Relaxed structures: Ta4Mo2RuCo

In Ta4Mo2RuCo, one Mo atom in 8 was replaced by Ti, V or W. All runs used one cell of 32 atoms, in which the atoms and the lattice relaxed.

Ta4Mo2RuCo (R-3m), spin-polarized, relaxed in r2SCAN+rVV10:
{"group": "R-3m", "cell": {"a": 4.465, "c": 21.88}, "sites": [["Co", "3a", 0, 0, 0], ["Mo", "6c", 0, 0, 0.2506], ["Ru", "3b", 0, 0, 0.5], ["Ta", "6c", 0, 0, 0.1239], ["Ta", "6c", 0, 0, 0.3743]]}

Ta4Mo2RuCo (R-3m), spin-polarized, relaxed in HSE06:
{"group": "R-3m", "cell": {"a": 4.477, "c": 21.953}, "sites": [["Co", "3a", 0, 0, 0], ["Mo", "6c", 0, 0, 0.2504], ["Ru", "3b", 0, 0, 0.5], ["Ta", "6c", 0, 0, 0.1242], ["Ta", "6c", 0, 0, 0.3747]]}

Ti substituting for Mo in Ta4Mo2RuCo (R-3m), 1 in 8, spin-polarized, relaxed in r2SCAN:
{"group": "R3m", "cell": {"a": 8.96, "c": 21.958}, "sites": [["Co", "3a", 0, 0, 0.5], ["Co", "9b", 0.0026, 0.5013, 0.4992], ["Mo", "3a", 0, 0, 0.2495], ["Mo", "9b", 0.1667, 0.3334, 0.084], ["Mo", "9b", 0.1668, 0.3335, 0.5829], ["Ru", "3a", 0, 0, 0.0001], ["Ru", "9b", 0.1674, 0.3348, 0.3337], ["Ta", "3a", 0, 0, 0.1262], ["Ta", "3a", 0, 0, 0.3756], ["Ta", "3a", 0, 0, 0.6228], ["Ta", "3a", 0, 0, 0.8754], ["Ta", "9b", 0.001, 0.5005, 0.8745], ["Ta", "9b", 0.0034, 0.5017, 0.1261], ["Ta", "9b", 0.1672, 0.3344, 0.9571], ["Ta", "9b", 0.1683, 0.3367, 0.709], ["Ti", "3a", 0, 0, 0.7506]]}

Ti substituting for Mo in Ta4Mo2RuCo (R-3m), 1 in 8, spin-polarized, relaxed in PBEsol:
{"group": "R3m", "cell": {"a": 8.888, "c": 21.751}, "sites": [["Co", "3a", 0, 0, 0.5], ["Co", "9b", 0.167, 0.3341, 0.8335], ["Mo", "3a", 0, 0, 0.751], ["Mo", "9b", 0.0002, 0.5001, 0.2492], ["Mo", "9b", 0.1667, 0.3334, 0.0841], ["Ru", "3a", 0, 0, 0.9999], ["Ru", "9b", 0.0001, 0.5001, 0.9999], ["Ta", "3a", 0, 0, 0.1253], ["Ta", "3a", 0, 0, 0.3765], ["Ta", "3a", 0, 0, 0.6243], ["Ta", "3a", 0, 0, 0.8741], ["Ta", "9b", 0.0008, 0.5004, 0.3761], ["Ta", "9b", 0.001, 0.5005, 0.6241], ["Ta", "9b", 0.167, 0.334, 0.459], ["Ta", "9b", 0.1674, 0.3347, 0.2073], ["Ti", "3a", 0, 0, 0.2493]]}

Ti substituting for Mo in Ta4Mo2RuCo (R-3m), 1 in 8, spin-polarized, relaxed in HSE06:
{"group": "R3m", "cell": {"a": 8.962, "c": 22.002}, "sites": [["Co", "3a", 0, 0, 0.5], ["Co", "9b", 0.1683, 0.3366, 0.8343], ["Mo", "3a", 0, 0, 0.7502], ["Mo", "9b", 0.0002, 0.5001, 0.2496], ["Mo", "9b", 0.0002, 0.5001, 0.7502], ["Ru", "3a", 0, 0, 0.9999], ["Ru", "9b", 0.002, 0.501, 0.9995], ["Ta", "3a", 0, 0, 0.124], ["Ta", "3a", 0, 0, 0.3773], ["Ta", "3a", 0, 0, 0.6247], ["Ta", "3a", 0, 0, 0.8739], ["Ta", "9b", 0.0013, 0.5007, 0.3761], ["Ta", "9b", 0.0045, 0.5022, 0.6246], ["Ta", "9b", 0.1674, 0.3348, 0.4585], ["Ta", "9b", 0.1688, 0.3376, 0.2074], ["Ti", "3a", 0, 0, 0.2497]]}

V substituting for Mo in Ta4Mo2RuCo (R-3m), 1 in 8, spin-polarized, relaxed in r2SCAN (doubtful):
{"group": "R3m", "cell": {"a": 8.939, "c": 21.906}, "sites": [["Co", "3a", 0, 0, 0.5], ["Co", "9b", 0.1668, 0.3336, 0.8335], ["Mo", "3a", 0, 0, 0.7506], ["Mo", "9b", 0.0001, 0.5001, 0.2493], ["Mo", "9b", 0.1667, 0.3334, 0.084], ["Ru", "3a", 0, 0, 0], ["Ru", "9b", 0.0009, 0.5004, 0.9998], ["Ta", "3a", 0, 0, 0.1268], ["Ta", "3a", 0, 0, 0.3755], ["Ta", "3a", 0, 0, 0.6239], ["Ta", "3a", 0, 0, 0.8745], ["Ta", "9b", 0.0003, 0.5002, 0.1256], ["Ta", "9b", 0.0018, 0.5009, 0.8745], ["Ta", "9b", 0.1669, 0.3339, 0.7093], ["Ta", "9b", 0.1676, 0.3352, 0.9571], ["V", "3a", 0, 0, 0.2495]]}

V substituting for Mo in Ta4Mo2RuCo (R-3m), 1 in 8, spin-polarized, relaxed in PBEsol:
{"group": "R3m", "cell": {"a": 8.875, "c": 21.721}, "sites": [["Co", "3a", 0, 0, 0.5], ["Co", "9b", 0.1667, 0.3334, 0.8334], ["Mo", "3a", 0, 0, 0.7508], ["Mo", "9b", 0.0001, 0.5001, 0.2492], ["Mo", "9b", 0.1667, 0.3335, 0.0841], ["Ru", "3a", 0, 0, 0], ["Ru", "9b", 0.0005, 0.5003, 0.9999], ["Ta", "3a", 0, 0, 0.1269], ["Ta", "3a", 0, 0, 0.3754], ["Ta", "3a", 0, 0, 0.6237], ["Ta", "3a", 0, 0, 0.8745], ["Ta", "9b", 0.0005, 0.5002, 0.1258], ["Ta", "9b", 0.0025, 0.5013, 0.8744], ["Ta", "9b", 0.1669, 0.3339, 0.7093], ["Ta", "9b", 0.1678, 0.3356, 0.9569], ["V", "3a", 0, 0, 0.2494]]}

W substituting for Mo in Ta4Mo2RuCo (R-3m), 1 in 8, spin-polarized, relaxed in r2SCAN:
{"group": "R3m", "cell": {"a": 8.958, "c": 21.95}, "sites": [["Co", "3a", 0, 0, 0.5], ["Co", "9b", 0.0003, 0.5001, 0.4999], ["Mo", "3a", 0, 0, 0.7506], ["Mo", "9b", 0, 0.5, 0.2494], ["Mo", "9b", 0.1667, 0.3334, 0.0839], ["Ru", "3a", 0, 0, 0], ["Ru", "9b", 0.1667, 0.3335, 0.3334], ["Ta", "3a", 0, 0, 0.1256], ["Ta", "3a", 0, 0, 0.3762], ["Ta", "3a", 0, 0, 0.624], ["Ta", "3a", 0, 0, 0.8743], ["Ta", "9b", 0.0005, 0.5003, 0.624], ["Ta", "9b", "1/6", 0.3333, 0.7094], ["Ta", "9b", 0.1667, 0.3334, 0.459], ["Ta", "9b", 0.1669, 0.3337, 0.2076], ["W", "3a", 0, 0, 0.2493]]}

W substituting for Mo in Ta4Mo2RuCo (R-3m), 1 in 8, spin-polarized, relaxed in PBEsol:
{"group": "R3m", "cell": {"a": 8.896, "c": 21.777}, "sites": [["Co", "3a", 0, 0, 0.9999], ["Co", "9b", 0.0004, 0.5002, 0.9999], ["Mo", "3a", 0, 0, 0.2507], ["Mo", "9b", 0.0001, 0.5, 0.7493], ["Mo", "9b", 0.1667, 0.3334, 0.584], ["Ru", "3a", 0, 0, 0.5], ["Ru", "9b", 0.1668, 0.3336, 0.8334], ["Ta", "3a", 0, 0, 0.1239], ["Ta", "3a", 0, 0, 0.3742], ["Ta", "3a", 0, 0, 0.6256], ["Ta", "3a", 0, 0, 0.8762], ["Ta", "9b", 0.0001, 0.5, 0.8761], ["Ta", "9b", 0.0006, 0.5003, 0.124], ["Ta", "9b", 0.1667, 0.3335, 0.9591], ["Ta", "9b", 0.1669, 0.3338, 0.7075], ["W", "3a", 0, 0, 0.7493]]}

W substituting for Mo in Ta4Mo2RuCo (R-3m), 1 in 8, spin-polarized, relaxed in r2SCAN+rVV10:
{"group": "R3m", "cell": {"a": 8.933, "c": 21.887}, "sites": [["Co", "3a", 0, 0, 0], ["Co", "9b", 0.1668, 0.3336, 0.3334], ["Mo", "3a", 0, 0, 0.7494], ["Mo", "9b", 0, 0.5, 0.7494], ["Mo", "9b", 0.1667, 0.3334, 0.5839], ["Ru", "3a", 0, 0, 0.5], ["Ru", "9b", 0.0001, 0.5001, 0.4999], ["Ta", "3a", 0, 0, 0.1238], ["Ta", "3a", 0, 0, 0.3744], ["Ta", "3a", 0, 0, 0.6257], ["Ta", "3a", 0, 0, 0.876], ["Ta", "9b", 0.0001, 0.5, 0.3743], ["Ta", "9b", 0.0004, 0.5002, 0.6257], ["Ta", "9b", 0.1667, 0.3333, 0.4573], ["Ta", "9b", 0.1669, 0.3339, 0.2093], ["W", "3a", 0, 0, 0.2507]]}

W substituting for Mo in Ta4Mo2RuCo (R-3m), 1 in 8, spin-polarized, relaxed in HSE06:
{"group": "R3m", "cell": {"a": 8.958, "c": 21.961}, "sites": [["Co", "3a", 0, 0, 0.5], ["Co", "9b", 0.0003, 0.5001, 0.4999], ["Mo", "3a", 0, 0, 0.7503], ["Mo", "9b", 0, 0.5, 0.2496], ["Mo", "9b", 0.1667, 0.3334, 0.0837], ["Ru", "3a", 0, 0, 0], ["Ru", "9b", 0.1667, 0.3335, 0.3334], ["Ta", "3a", 0, 0, 0.1253], ["Ta", "3a", 0, 0, 0.376], ["Ta", "3a", 0, 0, 0.6243], ["Ta", "3a", 0, 0, 0.8745], ["Ta", "9b", 0.0008, 0.5004, 0.6243], ["Ta", "9b", 0.1667, 0.3334, 0.7091], ["Ta", "9b", 0.1667, 0.3334, 0.4586], ["Ta", "9b", 0.1669, 0.3338, 0.2079], ["W", "3a", 0, 0, 0.2495]]}
